Relaxed structures: ZrCu7Al5

In ZrCu7Al5, one Al atom in 10 (next to 5 Al, 8 Cu and 1 Zr) was replaced by Zn or Cd. All runs used one cell of 26 atoms, in which the atoms and the lattice relaxed.

ZrCu7Al5 (Cm), relaxed in r2SCAN:
{"group": "Cm", "cell": {"a": 9.816, "b": 8.465, "c": 4.887, "beta": 119.83}, "sites": [["Al", "2a", 0.1485, 0.5, 0.6483], ["Al", "2a", 0.3, 0.5, 0.2999], ["Al", "2a", 0.3385, 0, 0.3388], ["Al", "4b", 0.4906, 0.1567, 0.9905], ["Cu", "2a", 0.2086, 0, 0.709], ["Cu", "4b", 0.2441, 0.2519, 0.4936], ["Cu", "4b", 0.2442, 0.2519, 0.9946], ["Cu", "4b", 0.497, 0.2763, 0.4969], ["Zr", "2a", 0.4993, 0.5, 0.9994]]}

ZrCu7Al5 (Cm), relaxed in PBEsol:
{"group": "Cm", "cell": {"a": 9.792, "b": 8.432, "c": 4.883, "beta": 119.89}, "sites": [["Al", "2a", 0.1494, 0.5, 0.6493], ["Al", "2a", 0.3033, 0.5, 0.3032], ["Al", "2a", 0.3372, 0, 0.3374], ["Al", "4b", 0.4903, 0.1575, 0.9903], ["Cu", "2a", 0.2055, 0, 0.7058], ["Cu", "4b", 0.2441, 0.2519, 0.4935], ["Cu", "4b", 0.2442, 0.2519, 0.9947], ["Cu", "4b", 0.4972, 0.2754, 0.4971], ["Zr", "2a", 0.4996, 0.5, 0.9997]]}

ZrCu7Al5 (Cm), relaxed in r2SCAN+rVV10:
{"group": "Cm", "cell": {"a": 9.79, "b": 8.445, "c": 4.872, "beta": 119.82}, "sites": [["Al", "2a", 0.1485, 0.5, 0.6483], ["Al", "2a", 0.3001, 0.5, 0.3], ["Al", "2a", 0.3385, 0, 0.3388], ["Al", "4b", 0.4906, 0.1566, 0.9906], ["Cu", "2a", 0.208, 0, 0.7085], ["Cu", "4b", 0.2442, 0.2518, 0.4936], ["Cu", "4b", 0.2442, 0.2518, 0.9946], ["Cu", "4b", 0.497, 0.2765, 0.4969], ["Zr", "2a", 0.4994, 0.5, 0.9995]]}

ZrCu7Al5 (Cm), relaxed in HSE06:
{"group": "Cm", "cell": {"a": 9.891, "b": 8.517, "c": 4.941, "beta": 119.95}, "sites": [["Al", "2a", 0.1488, 0.5, 0.6485], ["Al", "2a", 0.301, 0.5, 0.3009], ["Al", "2a", 0.3374, 0, 0.3377], ["Al", "4b", 0.4907, 0.1572, 0.9907], ["Cu", "2a", 0.2087, 0, 0.7092], ["Cu", "4b", 0.2443, 0.2525, 0.4935], ["Cu", "4b", 0.2444, 0.2526, 0.995], ["Cu", "4b", 0.4971, 0.2766, 0.497], ["Zr", "2a", 0.4979, 0.5, 0.998]]}

ZrCu7Al5 (Cm), relaxed in HSE03:
{"group": "Cm", "cell": {"a": 9.898, "b": 8.522, "c": 4.944, "beta": 119.95}, "sites": [["Al", "2a", 0.1487, 0.5, 0.6485], ["Al", "2a", 0.301, 0.5, 0.3009], ["Al", "2a", 0.3374, 0, 0.3377], ["Al", "4b", 0.4908, 0.1571, 0.9908], ["Cu", "2a", 0.2086, 0, 0.709], ["Cu", "4b", 0.2443, 0.2525, 0.4935], ["Cu", "4b", 0.2444, 0.2525, 0.995], ["Cu", "4b", 0.497, 0.2766, 0.497], ["Zr", "2a", 0.4979, 0.5, 0.998]]}

Zn substituting for Al (next to 5 Al, 8 Cu and 1 Zr) in ZrCu7Al5 (Cm), 1 in 10, relaxed in r2SCAN:
26
Lattice="-2.4329 4.2408 -4.2574 -2.4329 -4.2408 -4.2574 -7.298 -4.2408 4.2571" pbc="T T T"
Al -4.862 0 -5.628
Cu -9.731 -2.37 -4.282
Cu -4.866 -2.342 -4.283
Al -7.309 -1.327 -4.342
Zr -7.297 -4.241 -4.239
Al -4.867 0 -2.984
Cu -9.737 -4.241 -2.477
Cu -4.856 -4.241 -2.487
Cu -8.513 -2.097 -2.181
Cu -6.086 -2.101 -2.181
Cu -3.647 -2.103 -2.179
Cu -3.647 2.103 -2.179
Al -7.299 0 -1.7
Al -2.432 0 -1.697
Zn -7.298 -4.241 -1.366
Al -9.721 -5.568 -0.085
Al -9.721 -2.914 -0.085
Al -4.876 -2.913 -0.084
Cu -7.298 -1.871 -0.024
Cu -2.434 -1.899 -0.026
Al -7.298 -4.241 1.235
Cu -8.516 -6.341 2.077
Cu -8.516 -2.14 2.077
Cu -6.08 -2.144 2.076
Cu -3.653 -2.14 2.076
Zr -7.298 -4.241 4.252

Zn substituting for Al (next to 5 Al, 8 Cu and 1 Zr) in ZrCu7Al5 (Cm), 1 in 10, relaxed in PBEsol:
26
Lattice="-2.4316 4.222 -4.2427 -2.4316 -4.2221 -4.2427 -7.2944 -4.222 4.2425" pbc="T T T"
Al -4.861 0 -5.618
Cu -9.726 -2.353 -4.265
Cu -4.864 -2.324 -4.267
Al -7.308 -1.329 -4.331
Zr -7.295 -4.222 -4.216
Al -4.865 0 -2.965
Cu -9.733 -4.222 -2.49
Cu -4.853 -4.222 -2.507
Cu -8.507 -2.09 -2.174
Cu -6.085 -2.095 -2.175
Cu -3.645 -2.094 -2.172
Cu -3.645 2.094 -2.172
Al -7.294 0 -1.671
Al -2.431 0 -1.663
Zn -7.294 -4.222 -1.368
Al -9.714 -5.551 -0.088
Al -9.714 -2.893 -0.088
Al -4.876 -2.893 -0.088
Cu -7.294 -1.869 -0.023
Cu -2.432 -1.898 -0.024
Al -7.294 -4.222 1.238
Cu -8.512 -6.313 2.07
Cu -8.512 -2.132 2.07
Cu -6.076 -2.132 2.069
Cu -3.653 -2.127 2.068
Zr -7.293 -4.222 4.241

Zn substituting for Al (next to 5 Al, 8 Cu and 1 Zr) in ZrCu7Al5 (Cm), 1 in 10, relaxed in r2SCAN+rVV10:
26
Lattice="-2.4249 4.2294 -4.2456 -2.4249 -4.2294 -4.2456 -7.2745 -4.2294 4.2456" pbc="T T T"
Al -4.847 0 -5.612
Cu -9.699 -2.365 -4.269
Cu -4.851 -2.337 -4.271
Al -7.286 -1.323 -4.33
Zr -7.274 -4.229 -4.224
Al -4.851 0 -2.975
Cu -9.705 -4.229 -2.473
Cu -4.841 -4.229 -2.486
Cu -8.485 -2.094 -2.174
Cu -6.067 -2.098 -2.175
Cu -3.635 -2.099 -2.173
Cu -3.635 2.099 -2.173
Al -7.275 0 -1.695
Al -2.424 0 -1.69
Zn -7.273 -4.229 -1.361
Al -9.689 -5.553 -0.085
Al -9.689 -2.906 -0.085
Al -4.861 -2.906 -0.084
Cu -7.274 -1.864 -0.024
Cu -2.426 -1.893 -0.025
Al -7.275 -4.229 1.231
Cu -8.488 -6.325 2.071
Cu -8.488 -2.133 2.071
Cu -6.06 -2.136 2.071
Cu -3.642 -2.132 2.071
Zr -7.274 -4.229 4.242

Zn substituting for Al (next to 5 Al, 8 Cu and 1 Zr) in ZrCu7Al5 (Cm), 1 in 10, relaxed in HSE06:
26
Lattice="-2.4593 4.2684 -4.29 -2.4593 -4.2684 -4.29 -7.3775 -4.2684 4.2897" pbc="T T T"
Al -4.916 0 -5.678
Al -7.391 -1.342 -4.376
Cu -9.837 -2.391 -4.312
Cu -4.92 -2.358 -4.317
Al -4.917 0 -3.007
Cu -9.842 -4.268 -2.488
Cu -4.91 -4.268 -2.51
Cu -8.605 -2.101 -2.197
Cu -6.152 -2.105 -2.199
Cu -3.685 -2.112 -2.196
Cu -3.685 2.112 -2.196
Al -7.378 0 -1.702
Al -2.459 0 -1.696
Zn -7.375 -4.268 -1.387
Al -9.825 -5.61 -0.086
Al -9.825 -2.927 -0.086
Al -4.932 -2.926 -0.086
Cu -7.377 -1.877 -0.022
Cu -2.46 -1.911 -0.027
Zr -4.918 0 -0.004
Al -7.38 -4.268 1.261
Cu -8.611 -6.378 2.093
Cu -8.611 -2.159 2.093
Cu -6.146 -2.167 2.093
Cu -3.693 -2.163 2.091
Zr -7.377 -4.268 4.278

Zn substituting for Al (next to 5 Al, 8 Cu and 1 Zr) in ZrCu7Al5 (Cm), 1 in 10, relaxed in HSE03:
26
Lattice="-2.4617 4.2708 -4.2927 -2.4617 -4.2708 -4.2927 -7.3837 -4.2708 4.292" pbc="T T T"
Al -4.921 0 -5.682
Al -7.398 -1.342 -4.378
Cu -9.845 -2.392 -4.315
Cu -4.924 -2.359 -4.32
Al -4.921 0 -3.01
Cu -9.852 -4.271 -2.491
Cu -4.914 -4.271 -2.513
Cu -8.613 -2.103 -2.199
Cu -6.157 -2.106 -2.2
Cu -3.688 -2.113 -2.197
Cu -3.688 2.113 -2.197
Al -7.384 0 -1.703
Al -2.461 0 -1.697
Zn -7.382 -4.271 -1.388
Al -9.834 -5.612 -0.086
Al -9.834 -2.929 -0.086
Al -4.936 -2.928 -0.085
Cu -7.384 -1.879 -0.023
Cu -2.462 -1.912 -0.027
Zr -4.922 0 -0.005
Al -7.387 -4.271 1.26
Cu -8.618 -6.382 2.094
Cu -8.618 -2.16 2.094
Cu -6.151 -2.168 2.094
Cu -3.696 -2.164 2.093
Zr -7.383 -4.271 4.28

Cd substituting for Al (next to 5 Al, 8 Cu and 1 Zr) in ZrCu7Al5 (Cm), 1 in 10, relaxed in r2SCAN:
26
Lattice="-2.441 4.2706 -4.2815 -2.441 -4.2706 -4.2815 -7.3284 -4.2706 4.2848" pbc="T T T"
Zr -4.882 0 -8.555
Al -4.885 0 -5.665
Al -7.319 -1.348 -4.361
Cu -9.766 -2.444 -4.29
Cu -4.886 -2.358 -4.31
Al -4.869 0 -3.021
Cu -9.808 -4.271 -2.488
Cu -4.842 -4.271 -2.539
Cu -8.563 -2.07 -2.192
Cu -6.086 -2.066 -2.194
Cu -3.658 -2.114 -2.194
Cu -6.086 2.066 -2.194
Cu -3.658 2.114 -2.194
Al -7.328 0 -1.718
Al -2.442 0 -1.699
Cd -7.316 -4.271 -1.345
Al -9.777 -5.616 -0.079
Al -9.777 -2.926 -0.079
Al -4.878 -2.923 -0.08
Cu -2.445 -1.913 -0.029
Cu -7.325 -1.827 -0.008
Zr -4.881 0 -0.047
Al -7.347 -4.271 1.329
Cu -8.56 -6.388 2.089
Cu -8.56 -2.153 2.089
Cu -6.122 -2.2 2.09

Cd substituting for Al (next to 5 Al, 8 Cu and 1 Zr) in ZrCu7Al5 (Cm), 1 in 10, relaxed in PBEsol:
26
Lattice="-2.438 4.2523 -4.2661 -2.438 -4.2523 -4.2661 -7.3185 -4.2523 4.2687" pbc="T T T"
Zr -4.873 0 -8.519
Al -4.881 0 -5.653
Al -7.315 -1.349 -4.35
Cu -9.754 -2.427 -4.275
Cu -4.879 -2.34 -4.294
Al -4.862 0 -3.002
Cu -4.841 -4.252 -2.56
Cu -9.791 -4.252 -2.499
Cu -8.549 -2.065 -2.186
Cu -6.08 -2.06 -2.187
Cu -3.653 -2.106 -2.186
Cu -6.08 2.06 -2.187
Cu -3.653 2.106 -2.186
Al -7.318 0 -1.692
Al -2.439 0 -1.665
Cd -7.305 -4.252 -1.34
Al -9.759 -5.599 -0.084
Al -9.759 -2.905 -0.084
Al -4.877 -2.903 -0.084
Cu -2.441 -1.912 -0.028
Cu -7.316 -1.826 -0.009
Zr -4.879 0 -0.036
Al -7.337 -4.252 1.33
Cu -8.549 -6.361 2.081
Cu -6.111 -2.187 2.081
Cu -8.549 -2.143 2.081

Cd substituting for Al (next to 5 Al, 8 Cu and 1 Zr) in ZrCu7Al5 (Cm), 1 in 10, relaxed in r2SCAN+rVV10:
26
Lattice="-2.4327 4.2589 -4.2693 -2.4327 -4.2589 -4.2693 -7.3037 -4.2589 4.2726" pbc="T T T"
Zr -4.865 0 -8.53
Al -4.869 0 -5.649
Cu -9.733 -2.437 -4.278
Cu -4.869 -2.353 -4.298
Al -7.295 -1.343 -4.349
Al -4.853 0 -3.011
Cu -9.772 -4.259 -2.484
Cu -4.828 -4.259 -2.538
Cu -8.534 -2.067 -2.186
Cu -6.066 -2.063 -2.188
Cu -3.646 -2.11 -2.187
Cu -6.066 2.063 -2.188
Cu -3.646 2.11 -2.187
Al -7.303 0 -1.713
Al -2.434 0 -1.693
Cd -7.291 -4.259 -1.339
Al -9.743 -5.6 -0.079
Al -9.743 -2.918 -0.079
Al -4.862 -2.916 -0.079
Cu -2.437 -1.906 -0.028
Cu -7.3 -1.822 -0.009
Zr -4.865 0 -0.042
Al -7.322 -4.259 1.325
Cu -8.531 -6.372 2.084
Cu -6.101 -2.192 2.084
Cu -8.531 -2.146 2.084

Cd substituting for Al (next to 5 Al, 8 Cu and 1 Zr) in ZrCu7Al5 (Cm), 1 in 10, relaxed in HSE06:
26
Lattice="-2.4663 4.2979 -4.3129 -2.4663 -4.2979 -4.3129 -7.4062 -4.2979 4.317" pbc="T T T"
Zr -4.932 0 -8.623
Al -4.936 0 -5.712
Al -7.4 -1.362 -4.394
Cu -9.869 -2.463 -4.321
Cu -4.938 -2.374 -4.343
Al -4.919 0 -3.042
Cu -4.896 -4.298 -2.56
Cu -9.906 -4.298 -2.495
Cu -8.652 -2.078 -2.206
Cu -6.151 -2.072 -2.21
Cu -3.695 -2.123 -2.211
Cu -6.151 2.072 -2.21
Cu -3.695 2.123 -2.211
Al -7.405 0 -1.721
Al -2.467 0 -1.7
Cd -7.391 -4.298 -1.357
Al -9.877 -5.657 -0.08
Al -9.877 -2.939 -0.08
Al -4.933 -2.936 -0.081
Zr -4.933 0 -0.064
Cu -2.471 -1.924 -0.03
Cu -7.402 -1.835 -0.008
Al -7.426 -4.298 1.354
Cu -8.653 -6.425 2.105
Cu -8.653 -2.171 2.105
Cu -6.186 -2.22 2.106

Cd substituting for Al (next to 5 Al, 8 Cu and 1 Zr) in ZrCu7Al5 (Cm), 1 in 10, relaxed in HSE03:
26
Lattice="-2.4689 4.3003 -4.3158 -2.4689 -4.3003 -4.3158 -7.4127 -4.3003 4.3192" pbc="T T T"
Zr -4.938 0 -8.629
Al -4.941 0 -5.715
Al -7.406 -1.362 -4.396
Cu -9.878 -2.464 -4.324
Cu -4.942 -2.375 -4.346
Al -4.923 0 -3.045
Cu -4.901 -4.3 -2.563
Cu -9.917 -4.3 -2.499
Cu -8.66 -2.079 -2.208
Cu -6.157 -2.073 -2.211
Cu -3.698 -2.124 -2.212
Cu -6.157 2.073 -2.211
Cu -3.698 2.124 -2.212
Al -7.412 0 -1.723
Al -2.469 0 -1.701
Cd -7.398 -4.3 -1.36
Al -9.886 -5.659 -0.08
Al -9.886 -2.941 -0.08
Al -4.937 -2.938 -0.08
Zr -4.938 0 -0.066
Cu -2.473 -1.925 -0.03
Cu -7.409 -1.836 -0.008
Al -7.433 -4.3 1.353
Cu -8.661 -6.429 2.106
Cu -8.661 -2.172 2.106
Cu -6.191 -2.221 2.107
